Relaxed structures: Pt3In7

In Pt3In7, every In atom was replaced by Zn, Ga, Cd or Sn. Each began in the structure of Pt3In7, and the atoms and the lattice relaxed within its symmetry.

Pt3Zn7 (Im-3m), relaxed in PBEsol (VASP):
{"group": "Im-3m", "cell": {"a": 8.738}, "sites": [["Pt", "12e", 0, 0, 0.3434], ["Zn", "12d", 0, 0.25, 0.5], ["Zn", "16f", 0.1573, 0.1573, 0.1573]]}

Pt3Ga7 (Im-3m), relaxed in r2SCAN (VASP):
{"group": "Im-3m", "cell": {"a": 8.798}, "sites": [["Ga", "12d", 0, 0.25, 0.5], ["Ga", "16f", 0.1643, 0.1643, 0.1643], ["Pt", "12e", 0, 0, 0.3411]]}

Pt3Cd7 (Im-3m), relaxed in PBEsol (VASP):
{"group": "Im-3m", "cell": {"a": 9.392}, "sites": [["Cd", "12d", 0, 0.25, 0.5], ["Cd", "16f", 0.1596, 0.1596, 0.1596], ["Pt", "12e", 0, 0, 0.348]]}

Pt3Sn7 (Im-3m), relaxed in PBEsol (VASP):
{"group": "Im-3m", "cell": {"a": 9.623}, "sites": [["Pt", "12e", 0, 0, 0.3279], ["Sn", "12d", 0, 0.25, 0.5], ["Sn", "16f", 0.1654, 0.1654, 0.1654]]}

Pt3Cd7 (Im-3m), held on the lattice of Pt3In7, relaxed in r2SCAN (VASP):
{"group": "Im-3m", "cell": {"a": 9.517}, "sites": [["Cd", "12d", 0, 0.25, 0.5], ["Cd", "16f", 0.1586, 0.1586, 0.1586], ["Pt", "12e", 0, 0, 0.3484]]}

Pt3Cd7 (Im-3m), held on the lattice of Pt3In7, relaxed in PBEsol (VASP):
{"group": "Im-3m", "cell": {"a": 9.45}, "sites": [["Cd", "12d", 0, 0.25, 0.5], ["Cd", "16f", 0.1589, 0.1589, 0.1589], ["Pt", "12e", 0, 0, 0.3486]]}
